Relaxed structures: Ta2O5

In Ta2O5, one Ta atom in 8 was replaced by Nb or Mo. All runs used one cell of 28 atoms, in which the atoms and the lattice relaxed.

Nb substituting for Ta in Ta2O5 (Cmmm), 1 in 8, relaxed in PBE (GPAW):
28
Lattice="0 -7.781 0 1.9887 -3.8905 6.5534 -7.7467 3.8905 0.0593" pbc="T T T"
O -4.834 -3.89 0.875
O -0.961 -3.89 0.903
O -4.836 0 0.881
O -0.962 0 0.855
O -2.903 -5.837 1.344
O -2.903 -1.944 1.344
Ta -6.764 -3.89 1.393
Ta -2.884 -3.89 1.388
O -6.758 -1.948 1.411
Ta -6.779 0 1.413
Ta -2.899 0 1.387
O -6.758 1.948 1.411
O -2.87 -7.781 3.303
O 0.995 -7.781 3.279
O -2.904 -3.89 3.306
O -6.747 0 3.343
Nb 1.008 -7.781 5.15
O 1.019 -9.712 5.246
Ta -2.849 -7.781 5.221
O 1.019 -5.85 5.246
Ta -2.876 -3.89 5.223
Ta 1.004 -3.89 5.189
O -2.868 -5.836 5.254
O -2.868 -1.945 5.254
O -0.912 -7.781 5.719
O -0.924 -3.89 5.709
O -4.796 -7.781 5.758
O -4.806 -3.89 5.768

Mo substituting for Ta in Ta2O5 (Cmmm), 1 in 8, spin-polarized, relaxed in PBE (GPAW):
28
Lattice="0.0001 -7.8369 -0.0292 1.9975 -3.8938 6.4783 -7.7704 3.9188 0.0702" pbc="T T T"
O -0.974 -3.9 0.826
O -4.878 -3.891 0.89
O -4.858 0.027 0.895
O -0.981 0.018 0.853
O -2.901 -5.821 1.305
Ta -2.939 -3.773 1.334
O -2.905 -1.904 1.321
O -6.823 -1.907 1.401
Ta -6.785 0.125 1.404
Ta -2.916 0.145 1.372
O -6.82 2.001 1.387
Ta -6.809 -3.794 1.471
O -2.895 -3.892 3.249
O 0.978 -7.837 3.268
O 0.998 -3.876 3.272
O -2.928 0.03 3.276
O 1.003 -9.743 5.187
Mo 1.002 -8.009 5.216
Ta -2.898 -7.913 5.156
O 1.006 -5.955 5.175
O -2.884 -5.872 5.197
Ta 1.012 -4.131 5.166
Ta -2.886 -3.995 5.151
O -2.879 -1.954 5.212
O -0.963 -7.803 5.64
O -0.919 -3.889 5.642
O -4.842 -7.807 5.664
O -4.799 -3.891 5.692
